Computed properties of RuCo2CuNiAl5 (Amm2)

This crystal was modelled from RuCo2Ni2Al5 (Amm2; itself made from NiAl by substitution) by replacing 50% of the Ni by Pt in an ordered pattern, then replacing Pt by Cu.

The DFT code relaxed the cell in r2SCAN, with the DFT code's soft PAW datasets, plane waves to 500 eV, Gaussian smearing of 0.1 eV. A copy was also relaxed with the hybrid HSE06 and the machine-learned potential MACE-MPA-0.

Computing times, on virtual CPUs of a shared AMD EPYC server
Method | k-points | One run
r2SCAN | 11×8×8 | 2.8 min on 1 CPU
HSE06 | 10×8×8 | 90 s on 12 CPUs
MACE-MPA-0 | n/a | under 1 s on 1 CPU
One run is the wall time to compute the 10-atom cell from scratch, at fixed geometry with those k-points, plus any analysis of its bands, orbitals and charges, which differs between methods.

The properties listed below are for a state with no moment on Co or Ni. HSE06 tends to make a metal's bands too wide and its moments too large, so a GGA is often nearer to measurement. The density of states is a broadened average over interpolated bands, and can be 20% or more from the value at the Fermi level itself.

The crystal is orthorhombic (Amm2). Its primitive cell in POSCAR format:
RuCo2CuNiAl5
1.0
-2.9135 0 0
0 4.0699 0
0 -2.035 -10.2159
Al Co Cu Ni Ru
5 2 1 1 1
Direct
0.5 0.8966 0.7932
0.5 0.3023 0.6046
0.5 0.7018 0.4037
0.5 0.1007 0.2014
0.5 0.4987 0.9973
0 0.4003 0.8005
0 0.8023 0.6046
0 0.9978 0.9956
0 0.5988 0.1976
0 0.2007 0.4015

At 0 K, MACE-MPA-0 finds no imaginary vibration in a supercell of 80 atoms.

Formation energy (eV/atom): r2SCAN gives −0.555, HSE06 gives −0.547, MACE-MPA-0 gives −0.561
Volume per atom (Å³): r2SCAN gives 12.11, HSE06 gives 12.07, MACE-MPA-0 gives 12.41
Bulk modulus (GPa): MACE-MPA-0 gives 174
Density of states at E_F (states/eV per atom): r2SCAN gives 0.37, HSE06 gives 0.24

It has no band gap in r2SCAN, and the states at the Fermi level are mainly Co d and Al p. It has none in HSE06 either.